Relaxed structures: Hf3Co4Si4

One point defect at a time was put into Hf3Co4Si4: Si-on-Co antisite; Co-on-Hf antisite (6-fold site). The perfect cell has 33 atoms. Its lattice was held, and the atoms relaxed.

Hf3Co4Si4 (Immm), relaxed in PBEsol:
{"group": "Immm", "cell": {"a": 3.726, "b": 6.388, "c": 12.479}, "sites": [["Co", "8l", 0, 0.3009, 0.3244], ["Hf", "2a", 0, 0, 0], ["Hf", "4j", 0, 0.5, 0.1272], ["Si", "4h", 0, 0.1948, 0.5], ["Si", "4i", 0, 0, 0.2165]]}

A neutral Si-on-Co antisite in Hf3Co4Si4 (Immm), 33-atom cell, relaxed in PBEsol:
33
Lattice="-1.8628 -3.1941 -6.2397 1.8628 3.1941 -6.2397 7.4513 -6.3881 0" pbc="T T T"
Hf 3.698 -3.111 -10.926
Co 1.843 -1.254 -10.307
Co 5.498 -5.081 -10.212
Si 7.438 -6.342 -9.788
Si 1.751 -3.074 -8.957
Si 5.685 -3.09 -8.956
Si 3.708 -4.445 -8.542
Co 7.427 -4.454 -8.436
Co 3.726 -2.069 -8.414
Co -0.078 -1.892 -8.428
Hf 5.611 -6.399 -7.812
Hf 1.858 -0.03 -7.838
Si 7.473 -5.138 -6.254
Si 3.702 1.226 -6.262
Si 3.737 -7.619 -6.196
Si 3.735 -5.122 -6.192
Hf -1.852 -3.197 -6.246
Hf 1.814 -3.202 -6.239
Hf 5.637 -3.173 -6.237
Si 3.722 -1.294 -6.209
Si -0.006 -1.247 -6.242
Hf 5.627 -6.385 -4.657
Hf 1.849 -0.029 -4.673
Co 7.503 -4.473 -4.063
Co 0.002 -1.921 -4.055
Co 3.685 -4.442 -4.04
Co 3.821 -1.901 -3.95
Si 5.606 -3.371 -3.609
Si 1.859 -3.179 -3.553
Si 0.013 -0.044 -2.697
Co 5.663 -5.086 -2.154
Co 1.897 -1.298 -2.195
Hf 3.707 -3.266 -1.571

A neutral Co-on-Hf antisite (6-fold site) in Hf3Co4Si4 (Immm), 33-atom cell, spin-polarized, relaxed in PBEsol:
33
Lattice="-1.8628 -3.1941 -6.2397 1.8628 3.1941 -6.2397 7.4513 -6.3881 0" pbc="T T T"
Hf 3.726 -3.191 -10.905
Co 5.543 -5.093 -10.272
Co 1.87 -1.23 -10.311
Si 7.446 -6.344 -9.94
Si 1.859 -3.167 -8.958
Si 5.561 -3.17 -8.941
Co 0.031 -1.873 -8.457
Co 7.428 -4.451 -8.43
Co 3.702 -4.44 -8.402
Co 3.705 -1.904 -8.413
Hf 5.611 -6.383 -7.844
Hf 1.801 0.024 -7.832
Si 3.835 -7.696 -6.229
Si 3.729 -5.168 -6.229
Si 7.462 -5.116 -6.23
Hf 1.842 -3.176 -6.229
Hf 5.582 -3.184 -6.229
Si -0.108 -1.294 -6.23
Si 3.692 -1.189 -6.23
Si 3.666 1.285 -6.23
Co 1.818 2.71 -6.24
Hf 5.611 -6.382 -4.615
Hf 1.801 0.024 -4.628
Co 3.703 -4.44 -4.056
Co 7.428 -4.45 -4.029
Co 0.031 -1.873 -4.003
Co 3.705 -1.904 -4.046
Si 1.859 -3.168 -3.501
Si 5.561 -3.17 -3.518
Si 7.446 -6.345 -2.522
Co 5.543 -5.094 -2.185
Co 1.871 -1.231 -2.149
Hf 3.726 -3.191 -1.554
